Relaxed structures: Sb2Se2Te

In a sheet of Sb2Se2Te, every Sb atom was replaced by Sc, Ga or Bi. Each began in the structure of Sb2Se2Te, and the atoms and the in-plane lattice relaxed within its symmetry.

A sheet of Sb2Se2Te, relaxed in r2SCAN (VASP):
5
Lattice="4.125 0 0 -2.0625 3.5723 0 0 0 19.9941" pbc="T T F"
Te 0 0 6.519
Sb 2.062 1.191 8.294
Se 0 2.382 10.129
Sb 0 0 11.983
Se 2.062 1.191 13.467

A sheet of Sc2Se2Te, relaxed in r2SCAN (VASP):
5
Lattice="3.9518 0 0 -1.9759 3.4224 0 0 0 19.9858" pbc="T T F"
Te 0 0 6.755
Sc 1.976 1.141 8.402
Se 0 2.282 10.13
Sc 0 0 11.9
Se 1.976 1.141 13.189

A sheet of Sc2Se2Te, relaxed in LDA (VASP):
5
Lattice="3.8423 0 0 -1.9211 3.3275 0 0 0 19.9858" pbc="T T F"
Te 0 0 6.793
Sc 1.921 1.109 8.46
Se 0 2.218 10.124
Sc 0 0 11.844
Se 1.921 1.109 13.154

A sheet of Ga2Se2Te, unstable to distortion according to a learned potential, relaxed in r2SCAN (VASP):
5
Lattice="3.7826 0 0 -1.8913 3.2758 0 0 0 19.6889" pbc="T T F"
Te 0 0 6.69
Ga 1.891 1.092 8.286
Se 0 2.184 9.924
Ga 0 0 11.759
Se 1.891 1.092 12.956

A sheet of Ga2Se2Te, unstable to distortion according to a learned potential, relaxed in PBEsol (GPAW):
5
Lattice="3.7298 0 0 -1.8649 3.2301 0 0 0 19.6889" pbc="T T F"
Te 0 0 6.644
Ga 1.865 1.077 8.33
Se 0 2.153 9.917
Ga 0 0 11.745
Se 1.865 1.077 12.98

A sheet of Ga2Se2Te, unstable to distortion according to a learned potential, relaxed in LDA (VASP):
5
Lattice="3.6972 0 0 -1.8486 3.2018 0 0 0 19.6889" pbc="T T F"
Te 0 0 6.662
Ga 1.849 1.067 8.349
Se 0 2.135 9.913
Ga 0 0 11.739
Se 1.849 1.067 12.953

A sheet of Ga2Se2Te, held on the lattice of Sb2Se2Te, relaxed in r2SCAN (VASP):
5
Lattice="4.1219 0 0 -2.0609 3.5696 0 0 0 19.9941" pbc="T T F"
Te 0 0 7.062
Ga 2.061 1.19 8.383
Se 0 2.38 10.141
Ga 0 0 11.865
Se 2.061 1.19 12.942

A sheet of Ga2Se2Te, held on the lattice of Sb2Se2Te, relaxed in PBEsol (GPAW):
5
Lattice="4.0683 0 0 -2.0341 3.5232 0 0 0 19.9941" pbc="T T F"
Te 0 0 7.074
Ga 2.034 1.174 8.45
Se 0 2.349 10.132
Ga 0 0 11.819
Se 2.034 1.174 12.917
